Relaxed structures: Ba4Au2AsP

In Ba4Au2AsP, every Ba atom was replaced by Ca or Sr. Each began in the structure of Ba4Au2AsP, and the atoms and the lattice relaxed within its symmetry.

Ba4Au2AsP (P2/m), relaxed in HSE06 (our DFT code):
{"group": "P2/m", "cell": {"a": 8.241, "b": 4.757, "c": 8.285, "beta": 109.36}, "sites": [["As", "1f", 0, 0.5, 0.5], ["Au", "1a", 0, 0, 0], ["Au", "1e", 0.5, 0.5, 0], ["Ba", "2m", 0.243, 0, 0.7163], ["Ba", "2n", 0.2657, 0.5, 0.2852], ["P", "1g", 0.5, 0, 0.5]]}

Ba4Au2AsP (P2/m), relaxed in MS1 (VASP):
{"group": "P2/m", "cell": {"a": 8.204, "b": 4.767, "c": 8.26, "beta": 109.61}, "sites": [["As", "1e", 0.5, 0.5, 0], ["Au", "1a", 0, 0, 0], ["Au", "1f", 0, 0.5, 0.5], ["Ba", "2m", 0.28, 0, 0.7558], ["Ba", "2n", 0.2813, 0.5, 0.2644], ["P", "1g", 0.5, 0, 0.5]]}

Ca4Au2AsP (P2/m), relaxed in PBEsol (our DFT code):
{"group": "P2/m", "cell": {"a": 6.824, "b": 4.341, "c": 7.514, "beta": 111.65}, "sites": [["As", "1e", 0.5, 0.5, 0], ["Au", "1a", 0, 0, 0], ["Au", "1f", 0, 0.5, 0.5], ["Ca", "2m", 0.2804, 0, 0.7557], ["Ca", "2n", 0.2807, 0.5, 0.2642], ["P", "1g", 0.5, 0, 0.5]]}

Ca4Au2AsP (P2/m), relaxed in r2SCAN+D3(BJ)-ATM (our DFT code):
{"group": "P2/m", "cell": {"a": 7.022, "b": 4.322, "c": 7.486, "beta": 110.87}, "sites": [["As", "1e", 0.5, 0.5, 0], ["Au", "1a", 0, 0, 0], ["Au", "1f", 0, 0.5, 0.5], ["Ca", "2m", 0.2839, 0, 0.7572], ["Ca", "2n", 0.2846, 0.5, 0.2653], ["P", "1g", 0.5, 0, 0.5]]}

Ca4Au2AsP (P2/m), relaxed in HISS (our DFT code):
{"group": "P2/m", "cell": {"a": 7.307, "b": 4.338, "c": 7.514, "beta": 110.05}, "sites": [["As", "1e", 0.5, 0.5, 0], ["Au", "1a", 0, 0, 0], ["Au", "1f", 0, 0.5, 0.5], ["Ca", "2m", 0.293, 0, 0.7599], ["Ca", "2n", 0.2938, 0.5, 0.2688], ["P", "1g", 0.5, 0, 0.5]]}

Sr4Au2AsP (P2/m), relaxed in PBEsol (our DFT code):
{"group": "P2/m", "cell": {"a": 7.289, "b": 4.552, "c": 7.88, "beta": 111.2}, "sites": [["As", "1e", 0.5, 0.5, 0], ["Au", "1a", 0, 0, 0], ["Au", "1f", 0, 0.5, 0.5], ["P", "1g", 0.5, 0, 0.5], ["Sr", "2m", 0.2765, 0, 0.7547], ["Sr", "2n", 0.2772, 0.5, 0.2628]]}

Sr4Au2AsP (P2/m), relaxed in r2SCAN (our DFT code):
{"group": "P2/m", "cell": {"a": 7.543, "b": 4.573, "c": 7.92, "beta": 110.52}, "sites": [["As", "1e", 0.5, 0.5, 0], ["Au", "1a", 0, 0, 0], ["Au", "1f", 0, 0.5, 0.5], ["P", "1g", 0.5, 0, 0.5], ["Sr", "2m", 0.2814, 0, 0.7566], ["Sr", "2n", 0.2823, 0.5, 0.2643]]}

Sr4Au2AsP (P2/m), relaxed in r2SCAN+D3(BJ)-ATM (our DFT code):
{"group": "P2/m", "cell": {"a": 7.457, "b": 4.558, "c": 7.894, "beta": 110.7}, "sites": [["As", "1e", 0.5, 0.5, 0], ["Au", "1a", 0, 0, 0], ["Au", "1f", 0, 0.5, 0.5], ["P", "1g", 0.5, 0, 0.5], ["Sr", "2m", 0.2798, 0, 0.7561], ["Sr", "2n", 0.2806, 0.5, 0.2637]]}

Sr4Au2AsP (P2/m), relaxed in MS1 (VASP):
{"group": "P2/m", "cell": {"a": 7.625, "b": 4.606, "c": 7.978, "beta": 110.45}, "sites": [["As", "1e", 0.5, 0.5, 0], ["Au", "1a", 0, 0, 0], ["Au", "1f", 0, 0.5, 0.5], ["P", "1g", 0.5, 0, 0.5], ["Sr", "2m", 0.2835, 0, 0.757], ["Sr", "2n", 0.2842, 0.5, 0.2653]]}

Sr4Au2AsP (P2/m), relaxed in HISS (our DFT code):
{"group": "P2/m", "cell": {"a": 7.725, "b": 4.564, "c": 7.905, "beta": 109.94}, "sites": [["As", "1e", 0.5, 0.5, 0], ["Au", "1a", 0, 0, 0], ["Au", "1f", 0, 0.5, 0.5], ["P", "1g", 0.5, 0, 0.5], ["Sr", "2m", 0.2886, 0, 0.7587], ["Sr", "2n", 0.2895, 0.5, 0.2671]]}

Sr4Au2AsP (P2/m), held on the lattice of Ba4Au2AsP, relaxed in HSE06 (our DFT code):
{"group": "P2/m", "cell": {"a": 8.242, "b": 4.757, "c": 8.286, "beta": 109.37}, "sites": [["As", "1f", 0, 0.5, 0.5], ["Au", "1a", 0, 0, 0], ["Au", "1e", 0.5, 0.5, 0], ["P", "1g", 0.5, 0, 0.5], ["Sr", "2m", 0.2372, 0, 0.6983], ["Sr", "2n", 0.2714, 0.5, 0.3021]]}

Sr4Au2AsP (P2/m), held on the lattice of Ba4Au2AsP, relaxed in PBEsol (our DFT code):
{"group": "P2/m", "cell": {"a": 7.883, "b": 4.693, "c": 8.131, "beta": 110.12}, "sites": [["As", "1e", 0.5, 0.5, 0], ["Au", "1a", 0, 0, 0], ["Au", "1f", 0, 0.5, 0.5], ["P", "1g", 0.5, 0, 0.5], ["Sr", "2m", 0.2898, 0, 0.7589], ["Sr", "2n", 0.2903, 0.5, 0.2674]]}

Sr4Au2AsP (P2/m), held on the lattice of Ba4Au2AsP, relaxed in r2SCAN (our DFT code):
{"group": "P2/m", "cell": {"a": 8.105, "b": 4.761, "c": 8.248, "beta": 109.84}, "sites": [["As", "1e", 0.5, 0.5, 0], ["Au", "1a", 0, 0, 0], ["Au", "1f", 0, 0.5, 0.5], ["P", "1g", 0.5, 0, 0.5], ["Sr", "2m", 0.2951, 0, 0.761], ["Sr", "2n", 0.2954, 0.5, 0.2688]]}

Sr4Au2AsP (P2/m), held on the lattice of Ba4Au2AsP, relaxed in r2SCAN+D3(BJ)-ATM (our DFT code):
{"group": "P2/m", "cell": {"a": 8.025, "b": 4.74, "c": 8.212, "beta": 109.95}, "sites": [["As", "1e", 0.5, 0.5, 0], ["Au", "1a", 0, 0, 0], ["Au", "1f", 0, 0.5, 0.5], ["P", "1g", 0.5, 0, 0.5], ["Sr", "2m", 0.2932, 0, 0.7604], ["Sr", "2n", 0.2935, 0.5, 0.2682]]}

Sr4Au2AsP (P2/m), held on the lattice of Ba4Au2AsP, relaxed in HISS (our DFT code):
{"group": "P2/m", "cell": {"a": 8.24, "b": 4.754, "c": 8.263, "beta": 109.38}, "sites": [["As", "1f", 0, 0.5, 0.5], ["Au", "1a", 0, 0, 0], ["Au", "1e", 0.5, 0.5, 0], ["P", "1g", 0.5, 0, 0.5], ["Sr", "2m", 0.2369, 0, 0.6979], ["Sr", "2n", 0.2716, 0.5, 0.3024]]}
